Relaxed structures: Si4CGe3

In Si4CGe3, one C atom in 4 was replaced by B or Sn. All runs used one cell of 32 atoms, in which the atoms and the lattice relaxed.

B substituting for C in Si4CGe3 (P3m1), 1 in 4, relaxed in r2SCAN:
{"group": "P3m1", "cell": {"a": 7.403, "c": 12.489}, "sites": [["B", "1a", 0, 0, 0.7151], ["C", "3d", 0.0096, 0.5048, 0.7145], ["Ge", "1a", 0, 0, 0.213], ["Ge", "1c", "2/3", "1/3", 0.2989], ["Ge", "1c", "2/3", "1/3", 0.9507], ["Ge", "3d", 0.1674, 0.3347, 0.294], ["Ge", "3d", 0.1684, 0.3369, 0.9503], ["Ge", "3d", 0.5014, 0.0027, 0.2146], ["Si", "1a", 0, 0, 0.0213], ["Si", "1a", 0, 0, 0.5531], ["Si", "1c", "2/3", "1/3", 0.4902], ["Si", "1c", "2/3", "1/3", 0.7584], ["Si", "3d", 0.0028, 0.5014, 0.5599], ["Si", "3d", 0.1669, 0.3338, 0.4839], ["Si", "3d", 0.1693, 0.3386, 0.7577], ["Si", "3d", 0.5002, 0.0003, 0.0247]]}

B substituting for C in Si4CGe3 (P3m1), 1 in 4, relaxed in PBEsol:
{"group": "P3m1", "cell": {"a": 7.375, "c": 12.488}, "sites": [["B", "1a", 0, 0, 0.7161], ["C", "3d", 0.0108, 0.5054, 0.7155], ["Ge", "1a", 0, 0, 0.2121], ["Ge", "1c", "2/3", "1/3", 0.3011], ["Ge", "1c", "2/3", "1/3", 0.9486], ["Ge", "3d", 0.1675, 0.3349, 0.2947], ["Ge", "3d", 0.1687, 0.3373, 0.9489], ["Ge", "3d", 0.5019, 0.0038, 0.2142], ["Si", "1a", 0, 0, 0.0206], ["Si", "1a", 0, 0, 0.5543], ["Si", "1c", "2/3", "1/3", 0.4922], ["Si", "1c", "2/3", "1/3", 0.7562], ["Si", "3d", 0.0036, 0.5018, 0.561], ["Si", "3d", 0.1668, 0.3337, 0.4844], ["Si", "3d", 0.17, 0.3401, 0.7563], ["Si", "3d", 0.5004, 0.0009, 0.0246]]}

B substituting for C in Si4CGe3 (P3m1), 1 in 4, relaxed in HSE06:
{"group": "P3m1", "cell": {"a": 7.394, "c": 12.498}, "sites": [["B", "1a", 0, 0, 0.7149], ["C", "3d", 0.0088, 0.5044, 0.7146], ["Ge", "1a", 0, 0, 0.2127], ["Ge", "1c", "2/3", "1/3", 0.2996], ["Ge", "1c", "2/3", "1/3", 0.9501], ["Ge", "3d", 0.1674, 0.3348, 0.2948], ["Ge", "3d", 0.1685, 0.337, 0.9496], ["Ge", "3d", 0.5014, 0.0027, 0.2144], ["Si", "1a", 0, 0, 0.0209], ["Si", "1a", 0, 0, 0.5532], ["Si", "1c", "2/3", "1/3", 0.4908], ["Si", "1c", "2/3", "1/3", 0.7578], ["Si", "3d", 0.0026, 0.5013, 0.5604], ["Si", "3d", 0.1669, 0.3339, 0.4847], ["Si", "3d", 0.1694, 0.3387, 0.7569], ["Si", "3d", 0.5002, 0.0003, 0.0246]]}

Sn substituting for C in Si4CGe3 (P3m1), 1 in 4, relaxed in r2SCAN:
32
Lattice="7.6688 0 0 -3.8344 6.5714 -0.0273 0 -0.0511 12.4649" pbc="T T T"
Si -0.014 2.191 0.194
Si -1.976 5.431 0.301
Si 1.949 5.431 0.301
Si 3.821 2.171 0.379
Ge -0.013 2.177 2.641
Ge 3.821 2.231 2.744
Ge -1.993 5.426 2.687
Ge 1.966 5.426 2.687
Ge 1.925 1.07 3.594
Ge 5.717 1.07 3.594
Ge -0.013 4.411 3.555
Ge 3.821 4.379 3.837
Si -0.013 4.449 5.935
Si 1.948 1.076 5.979
Si 5.694 1.076 5.979
Si 3.821 4.422 6.315
Si -0.013 2.201 6.462
Si 3.821 2.144 6.987
Si -1.854 5.519 6.982
Si 1.827 5.519 6.982
C 3.821 1.986 8.948
C -1.548 5.664 8.854
C 1.521 5.664 8.854
Sn -0.013 2.163 8.967
Si 3.821 3.98 9.424
Si 2.24 0.899 9.532
Si 5.401 0.899 9.532
Si -0.013 4.745 9.494
Ge 3.821 4.252 11.844
Ge 1.958 0.999 11.933
Ge 5.683 0.999 11.933
Ge -0.014 4.409 11.899

Sn substituting for C in Si4CGe3 (P3m1), 1 in 4, relaxed in PBEsol:
32
Lattice="7.6541 0 0 -3.8271 6.5621 -0.016 0 -0.0298 12.4086" pbc="T T T"
Si -0.013 2.191 0.187
Si -1.994 5.42 0.296
Si 1.967 5.42 0.296
Si 3.814 2.211 0.369
Ge -0.013 2.178 2.625
Ge 3.814 2.264 2.732
Ge -2.016 5.407 2.677
Ge 1.989 5.407 2.677
Ge -0.013 4.418 3.546
Ge 1.927 1.066 3.574
Ge 5.7 1.066 3.574
Ge 3.814 4.379 3.901
Si -0.013 4.461 5.926
Si 1.941 1.069 5.956
Si 5.686 1.069 5.956
Si -0.013 2.209 6.437
Si 3.814 4.407 6.387
Si 3.814 2.114 6.967
Si -1.848 5.518 6.988
Si 1.821 5.518 6.988
C -1.555 5.67 8.846
C 1.528 5.67 8.846
C 3.814 1.986 8.91
Sn -0.013 2.178 8.957
Si 3.814 4.012 9.269
Si 2.255 0.91 9.483
Si 5.373 0.91 9.483
Si -0.013 4.772 9.462
Ge 3.814 4.285 11.703
Ge 1.965 1.027 11.878
Ge 5.662 1.027 11.878
Ge -0.013 4.434 11.856

Sn substituting for C in Si4CGe3 (P3m1), 1 in 4, relaxed in HSE06:
32
Lattice="7.6593 0 0 -3.8297 6.5615 -0.0233 0 -0.0434 12.4698" pbc="T T T"
Si -0.013 2.189 0.19
Si -1.972 5.427 0.305
Si 1.945 5.427 0.305
Si 3.816 2.172 0.377
Ge -0.013 2.177 2.642
Ge 3.816 2.228 2.742
Ge -1.991 5.42 2.689
Ge 1.964 5.42 2.689
Ge 1.922 1.071 3.603
Ge 5.71 1.071 3.603
Ge -0.013 4.409 3.567
Ge 3.816 4.374 3.842
Si 1.947 1.074 5.991
Si 5.686 1.074 5.991
Si -0.013 4.444 5.95
Si 3.816 4.415 6.311
Si -0.013 2.197 6.466
Si 3.816 2.143 6.994
Si -1.856 5.507 6.992
Si 1.829 5.507 6.992
C 3.816 1.996 8.948
C -1.572 5.641 8.869
C 1.545 5.641 8.869
Sn -0.013 2.163 8.968
Si 3.816 4.017 9.429
Si 2.237 0.904 9.527
Si 5.395 0.904 9.527
Si -0.013 4.739 9.496
Ge 1.958 1.008 11.931
Ge 5.674 1.008 11.931
Ge 3.816 4.263 11.853
Ge -0.013 4.413 11.901
